Relaxed structures: Zn6S4SeTe

The amount of Al in Zn6S4SeTe was varied, by putting it in place of one Zn atom (site 5 of 6) in cells of 48 and 12 atoms. In each cell the atoms and the lattice relaxed.

Zn6S4SeTe (P3m1), relaxed in AM05 (Quantum ESPRESSO):
{"group": "P3m1", "cell": {"a": 3.906, "c": 19.206}, "sites": [["S", "1b", "1/3", "2/3", 0.2095], ["S", "1b", "1/3", "2/3", 0.54], ["S", "1c", "2/3", "1/3", 0.0512], ["S", "1c", "2/3", "1/3", 0.6982], ["Se", "1a", 0, 0, 0.3755], ["Te", "1a", 0, 0, 0.8774], ["Zn", "1a", 0, 0, 0.0141], ["Zn", "1a", 0, 0, 0.5029], ["Zn", "1b", "1/3", "2/3", 0.3301], ["Zn", "1b", "1/3", "2/3", 0.6612], ["Zn", "1c", "2/3", "1/3", 0.1724], ["Zn", "1c", "2/3", "1/3", 0.8176]]}

Zn6S4SeTe (P3m1), relaxed in PBE+D3(BJ) (CP2K):
{"group": "P3m1", "cell": {"a": 3.925, "c": 19.318}, "sites": [["S", "1b", "1/3", "2/3", 0.2088], ["S", "1b", "1/3", "2/3", 0.54], ["S", "1c", "2/3", "1/3", 0.0516], ["S", "1c", "2/3", "1/3", 0.6983], ["Se", "1a", 0, 0, 0.375], ["Te", "1a", 0, 0, 0.8784], ["Zn", "1a", 0, 0, 0.0151], ["Zn", "1a", 0, 0, 0.5024], ["Zn", "1b", "1/3", "2/3", 0.329], ["Zn", "1b", "1/3", "2/3", 0.6613], ["Zn", "1c", "2/3", "1/3", 0.1723], ["Zn", "1c", "2/3", "1/3", 0.8179]]}

Al substituting for Zn (site 5 of 6) in Zn6S4SeTe (P3m1), 4.17% Al, relaxed in PBEsol (GPAW):
{"group": "P3m1", "cell": {"a": 7.835, "c": 19.105}, "sites": [["Al", "1a", 0, 0, 0.5035], ["S", "1b", "1/3", "2/3", 0.0512], ["S", "1b", "1/3", "2/3", 0.6954], ["S", "1c", "2/3", "1/3", 0.2082], ["S", "1c", "2/3", "1/3", 0.5411], ["S", "3d", 0.1639, 0.3278, 0.5388], ["S", "3d", 0.1662, 0.3325, 0.2096], ["S", "3d", 0.3333, 0.1667, 0.0505], ["S", "3d", 0.3334, 0.1667, 0.698], ["Se", "1a", 0, 0, 0.3768], ["Se", "3d", 0.5011, 0.0021, 0.3757], ["Te", "1a", 0, 0, 0.8771], ["Te", "3d", 0.0012, 0.5006, 0.8766], ["Zn", "1a", 0, 0, 0.0141], ["Zn", "1b", "1/3", "2/3", 0.1729], ["Zn", "1b", "1/3", "2/3", 0.8164], ["Zn", "1c", "2/3", "1/3", 0.3284], ["Zn", "1c", "2/3", "1/3", 0.6634], ["Zn", "3d", 0.0005, 0.5002, 0.0139], ["Zn", "3d", 0.1657, 0.3313, 0.6635], ["Zn", "3d", 0.1689, 0.3377, 0.3302], ["Zn", "3d", 0.3332, 0.1666, 0.1722], ["Zn", "3d", 0.3332, 0.1666, 0.8185], ["Zn", "3d", 0.5035, 0.0069, 0.503]]}

Al substituting for Zn (site 5 of 6) in Zn6S4SeTe (P3m1), 4.17% Al, relaxed in PBE+D3(BJ) (CP2K):
{"group": "P3m1", "cell": {"a": 7.891, "c": 19.281}, "sites": [["Al", "1a", 0, 0, 0.5049], ["S", "1b", "1/3", "2/3", 0.0526], ["S", "1b", "1/3", "2/3", 0.6959], ["S", "1c", "2/3", "1/3", 0.2078], ["S", "1c", "2/3", "1/3", 0.5413], ["S", "3d", 0.1635, 0.3271, 0.5386], ["S", "3d", 0.1657, 0.3315, 0.2091], ["S", "3d", 0.3329, 0.1665, 0.6976], ["S", "3d", 0.3332, 0.1666, 0.051], ["Se", "1a", 0, 0, 0.3783], ["Se", "3d", 0.5004, 0.0008, 0.3745], ["Te", "1a", 0, 0, 0.8779], ["Te", "3d", 0.0004, 0.5002, 0.8776], ["Zn", "1a", 0, 0, 0.0154], ["Zn", "1b", "1/3", "2/3", 0.1744], ["Zn", "1b", "1/3", "2/3", 0.8174], ["Zn", "1c", "2/3", "1/3", 0.3277], ["Zn", "1c", "2/3", "1/3", 0.6644], ["Zn", "3d", 0.0008, 0.5004, 0.0155], ["Zn", "3d", 0.1662, 0.3324, 0.663], ["Zn", "3d", 0.1671, 0.3343, 0.3287], ["Zn", "3d", 0.333, 0.1665, 0.818], ["Zn", "3d", 0.3332, 0.1666, 0.172], ["Zn", "3d", 0.5029, 0.0059, 0.5018]]}

Al substituting for Zn (site 5 of 6) in Zn6S4SeTe (P3m1), 16.7% Al, spin-polarized, relaxed in PBEsol (GPAW):
12
Lattice="3.963 0 0 -1.9815 -3.4321 0 0 0 -18.82" pbc="T T T"
Te 0 0 -16.462
Zn 1.981 -1.144 -15.373
S 1.981 -1.144 -13.06
Zn 0 -2.288 -12.463
S 0 -2.288 -10.076
Al 0 0 -9.558
Se 0 0 -7.12
Zn 0 -2.288 -6.258
S 0 -2.288 -3.956
Zn 1.981 -1.144 -3.266
S 1.981 -1.144 -0.944
Zn 0 0 -0.27

Al substituting for Zn (site 5 of 6) in Zn6S4SeTe (P3m1), 16.7% Al, spin-polarized, relaxed in AM05 (Quantum ESPRESSO):
12
Lattice="3.97 0 0 -1.985 -3.4381 0 0 0 -18.8789" pbc="T T T"
Te 0 0 -16.513
Zn 1.985 -1.146 -15.412
S 1.985 -1.146 -13.099
Zn 0 -2.292 -12.497
S 0 -2.292 -10.104
Al 0 0 -9.583
Se 0 0 -7.144
Zn 0 -2.292 -6.279
S 0 -2.292 -3.976
Zn 1.985 -1.146 -3.278
S 1.985 -1.146 -0.955
Zn 0 0 -0.276
